Crystal record: Hg2Zn3Se5 (Imm2)

The starting structure is that of ZnSe (F-43m), with 2/5 of the Zn replaced by Hg in one ordered arrangement.

Method
The geometry is from HSE06 (our DFT code, 420 eV cutoff) under symmetry constraints. Single-point runs followed with r2SCAN+SOC (our DFT code). Values from r2SCAN (our DFT code) follow a separate relaxation.

Computing times, on virtual CPUs of a shared AMD EPYC server
Method | k-points | One run
HSE06 (our DFT code) | 6×6×6 | 2.4 min on 12 CPUs
HSE06 (VASP) | 4×4×4 | not given
r2SCAN (our DFT code) | 6×6×6 | 2 min on 2 CPUs
SCAN+rVV10 (VASP) | 6×6×6 | not given
r2SCAN+SOC (our DFT code) | 6×6×6 | 2.5 min on 4 CPUs
HISS (our DFT code) | 3×3×3 | 88 s on 2 CPUs
One run is the wall time to compute the 10-atom cell from scratch, at fixed geometry with those k-points, plus any analysis of its bands, orbitals and charges, which differs between methods. Semilocal runs correct the energies, forces and stresses of HSE06 (VASP) for a coarse k-mesh, and a single run's time leaves them out.

Properties
Property | Method and value
Band gap (eV) | HSE06 gives 1.10, r2SCAN gives 0.60, r2SCAN+SOC gives 0.51
Formation energy (eV/atom) | HSE06 gives −0.640, r2SCAN gives −0.598
Volume per atom (Å³) | HSE06 gives 25.47, r2SCAN gives 25.20
Harmonic-mean electron mass (m_e) | r2SCAN gives 0.065, r2SCAN+SOC gives 0.059
Harmonic-mean hole mass (m_e) | r2SCAN gives 0.17, r2SCAN+SOC gives 0.14

In HSE06 the gap is direct; the valence edge is mainly Se p; the conduction edge is mainly Se s, Hg s and Zn s. LDA in the program VASP disagrees on the band gap, giving 0.00 eV. The hybrid HISS in our DFT code disagrees on the band gap, giving 1.49 eV.

Stability
At 0 K, PBEsol in our DFT code finds no imaginary vibration at the zone centre.

Structure
data_Hg2Zn3Se5
_symmetry_space_group_name_H-M 'Imm2'
_symmetry_Int_Tables_number 44
_cell_length_a 4.148
_cell_length_b 20.777
_cell_length_c 5.911
_cell_angle_alpha 90
_cell_angle_beta 90
_cell_angle_gamma 90
loop_
_atom_site_label
_atom_site_fract_x
_atom_site_fract_y
_atom_site_fract_z
Zn1 0 0.2989 0.0009
Zn2 0.5 0 0.4968
Se1 0 0.2069 0.2678
Se2 0 0.3998 0.2217
Se3 0 0 0.2672
Hg1 0 0.1035 0.0026

Zn has 4 Se at 2.47 to 2.49 Å; Hg has 4 Se at 2.66 Å.